Relaxed structures: Mo2Si3C5

Biaxial strain was applied to Mo2Si3C5 in the (0001) plane. Positive strain is tensile. Indices refer to the conventional cell of the ordered crystal (R3m). The atoms and the rest of the lattice relaxed, so that the only stress is the imposed one.

Mo2Si3C5 (R3m), relaxed in SOGGA (VASP):
{"group": "R3m", "cell": {"a": 3.089, "c": 40.339}, "sites": [["C", "3a", 0, 0, 0.0018], ["C", "3a", 0, 0, 0.1983], ["C", "3a", 0, 0, 0.3974], ["C", "3a", 0, 0, 0.6063], ["C", "3a", 0, 0, 0.7925], ["Mo", "3a", 0, 0, 0.1492], ["Mo", "3a", 0, 0, 0.5545], ["Si", "3a", 0, 0, 0.3501], ["Si", "3a", 0, 0, 0.7455], ["Si", "3a", 0, 0, 0.9544]]}

Mo2Si3C5 (R3m), relaxed in LDA (VASP):
{"group": "R3m", "cell": {"a": 3.082, "c": 40.225}, "sites": [["C", "3a", 0, 0, 0.2075], ["C", "3a", 0, 0, 0.3937], ["C", "3a", 0, 0, 0.6026], ["C", "3a", 0, 0, 0.8017], ["C", "3a", 0, 0, 0.9982], ["Mo", "3a", 0, 0, 0.4456], ["Mo", "3a", 0, 0, 0.8509], ["Si", "3a", 0, 0, 0.0456], ["Si", "3a", 0, 0, 0.2544], ["Si", "3a", 0, 0, 0.6499]]}

Mo2Si3C5 (R3m), relaxed in r2SCAN+SOC (our DFT code):
{"group": "R3m", "cell": {"a": 3.109, "c": 40.434}, "sites": [["C", "3a", 0, 0, 0.0019], ["C", "3a", 0, 0, 0.1983], ["C", "3a", 0, 0, 0.3974], ["C", "3a", 0, 0, 0.6066], ["C", "3a", 0, 0, 0.7924], ["Mo", "3a", 0, 0, 0.149], ["Mo", "3a", 0, 0, 0.5542], ["Si", "3a", 0, 0, 0.3501], ["Si", "3a", 0, 0, 0.7455], ["Si", "3a", 0, 0, 0.9545]]}

Mo2Si3C5 (R3m), relaxed in HISS (our DFT code):
{"group": "R3m", "cell": {"a": 3.088, "c": 40.011}, "sites": [["C", "3a", 0, 0, 0.2071], ["C", "3a", 0, 0, 0.3937], ["C", "3a", 0, 0, 0.6024], ["C", "3a", 0, 0, 0.8017], ["C", "3a", 0, 0, 0.9981], ["Mo", "3a", 0, 0, 0.4462], ["Mo", "3a", 0, 0, 0.8508], ["Si", "3a", 0, 0, 0.0458], ["Si", "3a", 0, 0, 0.2544], ["Si", "3a", 0, 0, 0.65]]}

Mo2Si3C5 (R3m), -1% biaxial strain in the (0001) plane, relaxed in r2SCAN (our DFT code):
{"group": "R3m", "cell": {"a": 3.077, "c": 40.648}, "sites": [["C", "3a", 0, 0, 0.0019], ["C", "3a", 0, 0, 0.1982], ["C", "3a", 0, 0, 0.3972], ["C", "3a", 0, 0, 0.6068], ["C", "3a", 0, 0, 0.7919], ["Mo", "3a", 0, 0, 0.149], ["Mo", "3a", 0, 0, 0.5546], ["Si", "3a", 0, 0, 0.3502], ["Si", "3a", 0, 0, 0.7454], ["Si", "3a", 0, 0, 0.9547]]}

Mo2Si3C5 (R3m), -1% biaxial strain in the (0001) plane, relaxed in PBEsol (our DFT code):
{"group": "R3m", "cell": {"a": 3.065, "c": 40.615}, "sites": [["C", "3a", 0, 0, 0.208], ["C", "3a", 0, 0, 0.3936], ["C", "3a", 0, 0, 0.6028], ["C", "3a", 0, 0, 0.8018], ["C", "3a", 0, 0, 0.9982], ["Mo", "3a", 0, 0, 0.4452], ["Mo", "3a", 0, 0, 0.8508], ["Si", "3a", 0, 0, 0.0453], ["Si", "3a", 0, 0, 0.2546], ["Si", "3a", 0, 0, 0.6498]]}

Mo2Si3C5 (R3m), -1% biaxial strain in the (0001) plane, relaxed in SOGGA (VASP):
{"group": "R3m", "cell": {"a": 3.059, "c": 40.559}, "sites": [["C", "3a", 0, 0, 0.0018], ["C", "3a", 0, 0, 0.1982], ["C", "3a", 0, 0, 0.3972], ["C", "3a", 0, 0, 0.6064], ["C", "3a", 0, 0, 0.792], ["Mo", "3a", 0, 0, 0.1493], ["Mo", "3a", 0, 0, 0.5549], ["Si", "3a", 0, 0, 0.3502], ["Si", "3a", 0, 0, 0.7454], ["Si", "3a", 0, 0, 0.9547]]}

Mo2Si3C5 (R3m), -1% biaxial strain in the (0001) plane, relaxed in HSE06 (our DFT code):
{"group": "R3m", "cell": {"a": 3.069, "c": 40.434}, "sites": [["C", "3a", 0, 0, 0.2076], ["C", "3a", 0, 0, 0.3936], ["C", "3a", 0, 0, 0.6026], ["C", "3a", 0, 0, 0.8018], ["C", "3a", 0, 0, 0.9981], ["Mo", "3a", 0, 0, 0.4456], ["Mo", "3a", 0, 0, 0.8508], ["Si", "3a", 0, 0, 0.0455], ["Si", "3a", 0, 0, 0.2545], ["Si", "3a", 0, 0, 0.6499]]}

Mo2Si3C5 (R3m), -1% biaxial strain in the (0001) plane, relaxed in HISS (our DFT code):
{"group": "R3m", "cell": {"a": 3.057, "c": 40.253}, "sites": [["C", "3a", 0, 0, 0.0019], ["C", "3a", 0, 0, 0.1984], ["C", "3a", 0, 0, 0.3974], ["C", "3a", 0, 0, 0.6065], ["C", "3a", 0, 0, 0.7924], ["Mo", "3a", 0, 0, 0.1492], ["Mo", "3a", 0, 0, 0.5543], ["Si", "3a", 0, 0, 0.3501], ["Si", "3a", 0, 0, 0.7454], ["Si", "3a", 0, 0, 0.9545]]}

Mo2Si3C5 (R3m), +1% biaxial strain in the (0001) plane, relaxed in r2SCAN (our DFT code):
{"group": "R3m", "cell": {"a": 3.139, "c": 40.215}, "sites": [["C", "3a", 0, 0, 0.0019], ["C", "3a", 0, 0, 0.1984], ["C", "3a", 0, 0, 0.3976], ["C", "3a", 0, 0, 0.6065], ["C", "3a", 0, 0, 0.7929], ["Mo", "3a", 0, 0, 0.1489], ["Mo", "3a", 0, 0, 0.5538], ["Si", "3a", 0, 0, 0.3501], ["Si", "3a", 0, 0, 0.7457], ["Si", "3a", 0, 0, 0.9542]]}

Mo2Si3C5 (R3m), +1% biaxial strain in the (0001) plane, relaxed in PBEsol (our DFT code):
{"group": "R3m", "cell": {"a": 3.127, "c": 40.164}, "sites": [["C", "3a", 0, 0, 0.0018], ["C", "3a", 0, 0, 0.1984], ["C", "3a", 0, 0, 0.3976], ["C", "3a", 0, 0, 0.6062], ["C", "3a", 0, 0, 0.793], ["Mo", "3a", 0, 0, 0.1491], ["Mo", "3a", 0, 0, 0.554], ["Si", "3a", 0, 0, 0.35], ["Si", "3a", 0, 0, 0.7457], ["Si", "3a", 0, 0, 0.9541]]}

Mo2Si3C5 (R3m), +1% biaxial strain in the (0001) plane, relaxed in SOGGA (VASP):
{"group": "R3m", "cell": {"a": 3.12, "c": 40.101}, "sites": [["C", "3a", 0, 0, 0.207], ["C", "3a", 0, 0, 0.3938], ["C", "3a", 0, 0, 0.6024], ["C", "3a", 0, 0, 0.8015], ["C", "3a", 0, 0, 0.9982], ["Mo", "3a", 0, 0, 0.4459], ["Mo", "3a", 0, 0, 0.8509], ["Si", "3a", 0, 0, 0.0459], ["Si", "3a", 0, 0, 0.2543], ["Si", "3a", 0, 0, 0.65]]}

Mo2Si3C5 (R3m), +1% biaxial strain in the (0001) plane, relaxed in HSE06 (our DFT code):
{"group": "R3m", "cell": {"a": 3.131, "c": 39.968}, "sites": [["C", "3a", 0, 0, 0.2065], ["C", "3a", 0, 0, 0.3939], ["C", "3a", 0, 0, 0.6022], ["C", "3a", 0, 0, 0.8017], ["C", "3a", 0, 0, 0.9981], ["Mo", "3a", 0, 0, 0.4465], ["Mo", "3a", 0, 0, 0.851], ["Si", "3a", 0, 0, 0.046], ["Si", "3a", 0, 0, 0.2541], ["Si", "3a", 0, 0, 0.65]]}

Mo2Si3C5 (R3m), +1% biaxial strain in the (0001) plane, relaxed in HISS (our DFT code):
{"group": "R3m", "cell": {"a": 3.119, "c": 39.808}, "sites": [["C", "3a", 0, 0, 0.0019], ["C", "3a", 0, 0, 0.1984], ["C", "3a", 0, 0, 0.3978], ["C", "3a", 0, 0, 0.6062], ["C", "3a", 0, 0, 0.7934], ["Mo", "3a", 0, 0, 0.1492], ["Mo", "3a", 0, 0, 0.5534], ["Si", "3a", 0, 0, 0.35], ["Si", "3a", 0, 0, 0.7458], ["Si", "3a", 0, 0, 0.954]]}

Mo2Si3C5 (R3m), +2% biaxial strain in the (0001) plane, relaxed in r2SCAN (our DFT code):
{"group": "R3m", "cell": {"a": 3.17, "c": 39.998}, "sites": [["C", "3a", 0, 0, 0.0019], ["C", "3a", 0, 0, 0.1985], ["C", "3a", 0, 0, 0.3978], ["C", "3a", 0, 0, 0.6063], ["C", "3a", 0, 0, 0.7933], ["Mo", "3a", 0, 0, 0.1489], ["Mo", "3a", 0, 0, 0.5534], ["Si", "3a", 0, 0, 0.35], ["Si", "3a", 0, 0, 0.7459], ["Si", "3a", 0, 0, 0.9539]]}

Mo2Si3C5 (R3m), +2% biaxial strain in the (0001) plane, relaxed in PBEsol (our DFT code):
{"group": "R3m", "cell": {"a": 3.158, "c": 39.928}, "sites": [["C", "3a", 0, 0, 0.2065], ["C", "3a", 0, 0, 0.394], ["C", "3a", 0, 0, 0.6022], ["C", "3a", 0, 0, 0.8015], ["C", "3a", 0, 0, 0.9982], ["Mo", "3a", 0, 0, 0.4464], ["Mo", "3a", 0, 0, 0.851], ["Si", "3a", 0, 0, 0.0462], ["Si", "3a", 0, 0, 0.2541], ["Si", "3a", 0, 0, 0.65]]}

Mo2Si3C5 (R3m), +2% biaxial strain in the (0001) plane, relaxed in SOGGA (VASP):
{"group": "R3m", "cell": {"a": 3.151, "c": 39.86}, "sites": [["C", "3a", 0, 0, 0.0018], ["C", "3a", 0, 0, 0.1986], ["C", "3a", 0, 0, 0.3978], ["C", "3a", 0, 0, 0.606], ["C", "3a", 0, 0, 0.7935], ["Mo", "3a", 0, 0, 0.1491], ["Mo", "3a", 0, 0, 0.5536], ["Si", "3a", 0, 0, 0.3499], ["Si", "3a", 0, 0, 0.7459], ["Si", "3a", 0, 0, 0.9538]]}

Mo2Si3C5 (R3m), +2% biaxial strain in the (0001) plane, relaxed in LDA (VASP):
{"group": "R3m", "cell": {"a": 3.144, "c": 39.749}, "sites": [["C", "3a", 0, 0, 0.0018], ["C", "3a", 0, 0, 0.1985], ["C", "3a", 0, 0, 0.3978], ["C", "3a", 0, 0, 0.606], ["C", "3a", 0, 0, 0.7935], ["Mo", "3a", 0, 0, 0.149], ["Mo", "3a", 0, 0, 0.5535], ["Si", "3a", 0, 0, 0.35], ["Si", "3a", 0, 0, 0.746], ["Si", "3a", 0, 0, 0.9538]]}

Mo2Si3C5 (R3m), +2% biaxial strain in the (0001) plane, relaxed in r2SCAN+SOC (our DFT code):
{"group": "R3m", "cell": {"a": 3.171, "c": 40.004}, "sites": [["C", "3a", 0, 0, 0.2067], ["C", "3a", 0, 0, 0.3937], ["C", "3a", 0, 0, 0.6022], ["C", "3a", 0, 0, 0.8015], ["C", "3a", 0, 0, 0.9981], ["Mo", "3a", 0, 0, 0.4466], ["Mo", "3a", 0, 0, 0.8511], ["Si", "3a", 0, 0, 0.046], ["Si", "3a", 0, 0, 0.2541], ["Si", "3a", 0, 0, 0.65]]}

Mo2Si3C5 (R3m), +2% biaxial strain in the (0001) plane, relaxed in HSE06 (our DFT code):
{"group": "R3m", "cell": {"a": 3.162, "c": 39.77}, "sites": [["C", "3a", 0, 0, 0.0019], ["C", "3a", 0, 0, 0.1984], ["C", "3a", 0, 0, 0.398], ["C", "3a", 0, 0, 0.6059], ["C", "3a", 0, 0, 0.7939], ["Mo", "3a", 0, 0, 0.149], ["Mo", "3a", 0, 0, 0.5532], ["Si", "3a", 0, 0, 0.35], ["Si", "3a", 0, 0, 0.7461], ["Si", "3a", 0, 0, 0.9537]]}

Mo2Si3C5 (R3m), +2% biaxial strain in the (0001) plane, relaxed in HISS (our DFT code):
{"group": "R3m", "cell": {"a": 3.15, "c": 39.609}, "sites": [["C", "3a", 0, 0, 0.0019], ["C", "3a", 0, 0, 0.1985], ["C", "3a", 0, 0, 0.398], ["C", "3a", 0, 0, 0.606], ["C", "3a", 0, 0, 0.7938], ["Mo", "3a", 0, 0, 0.1491], ["Mo", "3a", 0, 0, 0.5531], ["Si", "3a", 0, 0, 0.35], ["Si", "3a", 0, 0, 0.746], ["Si", "3a", 0, 0, 0.9538]]}

Mo2Si3C5 (R3m), +2% biaxial strain in the (0001) plane, other dimensions held, relaxed in r2SCAN (our DFT code):
{"group": "R3m", "cell": {"a": 3.17, "c": 40.437}, "sites": [["C", "3a", 0, 0, 0.0019], ["C", "3a", 0, 0, 0.1984], ["C", "3a", 0, 0, 0.3977], ["C", "3a", 0, 0, 0.6062], ["C", "3a", 0, 0, 0.7932], ["Mo", "3a", 0, 0, 0.1489], ["Mo", "3a", 0, 0, 0.5535], ["Si", "3a", 0, 0, 0.3501], ["Si", "3a", 0, 0, 0.7459], ["Si", "3a", 0, 0, 0.9541]]}

Mo2Si3C5 (R3m), +2% biaxial strain in the (0001) plane, other dimensions held, relaxed in PBEsol (our DFT code):
{"group": "R3m", "cell": {"a": 3.158, "c": 40.397}, "sites": [["C", "3a", 0, 0, 0.2067], ["C", "3a", 0, 0, 0.394], ["C", "3a", 0, 0, 0.6023], ["C", "3a", 0, 0, 0.8015], ["C", "3a", 0, 0, 0.9982], ["Mo", "3a", 0, 0, 0.4463], ["Mo", "3a", 0, 0, 0.8509], ["Si", "3a", 0, 0, 0.046], ["Si", "3a", 0, 0, 0.2541], ["Si", "3a", 0, 0, 0.65]]}

Mo2Si3C5 (R3m), +2% biaxial strain in the (0001) plane, other dimensions held, relaxed in SOGGA (VASP):
{"group": "R3m", "cell": {"a": 3.151, "c": 40.339}, "sites": [["C", "3a", 0, 0, 0.0018], ["C", "3a", 0, 0, 0.1985], ["C", "3a", 0, 0, 0.3977], ["C", "3a", 0, 0, 0.6059], ["C", "3a", 0, 0, 0.7933], ["Mo", "3a", 0, 0, 0.1492], ["Mo", "3a", 0, 0, 0.5538], ["Si", "3a", 0, 0, 0.35], ["Si", "3a", 0, 0, 0.7459], ["Si", "3a", 0, 0, 0.9539]]}

Mo2Si3C5 (R3m), +2% biaxial strain in the (0001) plane, other dimensions held, relaxed in HSE06 (our DFT code):
{"group": "R3m", "cell": {"a": 3.162, "c": 40.198}, "sites": [["C", "3a", 0, 0, 0.0018], ["C", "3a", 0, 0, 0.1983], ["C", "3a", 0, 0, 0.398], ["C", "3a", 0, 0, 0.6059], ["C", "3a", 0, 0, 0.7938], ["Mo", "3a", 0, 0, 0.1491], ["Mo", "3a", 0, 0, 0.5532], ["Si", "3a", 0, 0, 0.35], ["Si", "3a", 0, 0, 0.7461], ["Si", "3a", 0, 0, 0.9538]]}

Mo2Si3C5 (R3m), +2% biaxial strain in the (0001) plane, other dimensions held, relaxed in HISS (our DFT code):
{"group": "R3m", "cell": {"a": 3.15, "c": 40.014}, "sites": [["C", "3a", 0, 0, 0.0019], ["C", "3a", 0, 0, 0.1984], ["C", "3a", 0, 0, 0.3979], ["C", "3a", 0, 0, 0.606], ["C", "3a", 0, 0, 0.7937], ["Mo", "3a", 0, 0, 0.1492], ["Mo", "3a", 0, 0, 0.5531], ["Si", "3a", 0, 0, 0.35], ["Si", "3a", 0, 0, 0.746], ["Si", "3a", 0, 0, 0.9538]]}
